Tetragonal MnPt4Fe5 from first principles

This crystal was derived from MnPt4Ni5 (P4/m; itself made from NiPt by substitution) by replacing Ni by Fe.

How was it computed?
Quantum ESPRESSO relaxed the cell in PBEsol, with GBRV 1.5 ultrasoft PBEsol pseudopotentials, cutoffs of 45 Ry for the orbitals and 360 Ry for the density, and Gaussian smearing of 0.1 eV. That geometry also served for PBEsol+SOC (VASP) and r2SCAN (Quantum ESPRESSO). A copy was also relaxed with the machine-learned potential SevenNet-0.

Computing times, on virtual CPUs of a shared Intel Xeon server
Method | k-points | One run
PBEsol (Quantum ESPRESSO) | 5×5×9 | 5.7 min on 8 CPUs
PBEsol+SOC (VASP) | 5×5×9 | not given
r2SCAN (Quantum ESPRESSO) | 5×5×9 | 10 min on 16 CPUs
v2-sregTM (VASP) | 5×5×9 | not given
SevenNet-0 | n/a | under 1 s on 1 CPU
PBEsol+DMFT (w2dynamics) | 10×6×6 | not given
One run is the wall time to compute the 10-atom cell from scratch, at fixed geometry with those k-points, plus any analysis of its bands, orbitals and charges, which differs between methods. DMFT's k-points and times are for primitive cells, which can have fewer atoms, and one run covers its bands and all the iterations of its loop.

The formation energy's elemental references include antiferromagnetic fcc Mn. The density of states is a broadened average over interpolated bands, and can be 20% or more from the value at the Fermi level itself. The spins were started parallel, and another order may lie lower.

Where are the atoms?
data_MnPt4Fe5
_symmetry_space_group_name_H-M 'P4/m'
_symmetry_Int_Tables_number 83
_cell_length_a 5.93
_cell_length_b 5.93
_cell_length_c 3.758
_cell_angle_alpha 90
_cell_angle_beta 90
_cell_angle_gamma 90
loop_
_atom_site_label
_atom_site_fract_x
_atom_site_fract_y
_atom_site_fract_z
Mn1 0 0 0
Fe1 0.3034 0.1027 0.5
Fe2 0.5 0.5 0.5
Pt1 0.1968 0.3945 0

What is known of its stability?
At 0 K, SevenNet-0 finds it unstable, with imaginary vibration at the zone centre (down to 52i cm⁻¹).

What does the calculation predict?
Method | Formation energy (eV/atom) | Spin moment per atom (μB) | Volume per atom (Å³) | Density of states at E_F (states/eV per atom)
PBEsol | −0.121 | 1.88 | 13.21 | 0.72
PBEsol+SOC | n/a | 1.84 | n/a | 0.79
SevenNet-0 | −0.169 | n/a | 12.63 | n/a
r2SCAN | n/a | 2.11 | n/a | 0.56

It has no band gap in PBEsol. All-electron LDA in the program FLEUR disagrees on the density of states at E_F, giving 1.04 states/eV per atom. Dynamical mean-field theory (PBEsol+DMFT in w2dynamics; U = 6.6 eV and J = 0.82 eV on Fe d; U = 6 eV and J = 0.76 eV on Mn d) describes the paramagnet at 600 K. Such results depend on U and J. The paramagnet is a bad metal, in which d electrons of Mn and Fe scatter too strongly to form quasiparticles, so it has no mass enhancement. It has unscreened d moments of up to 3.5 μB.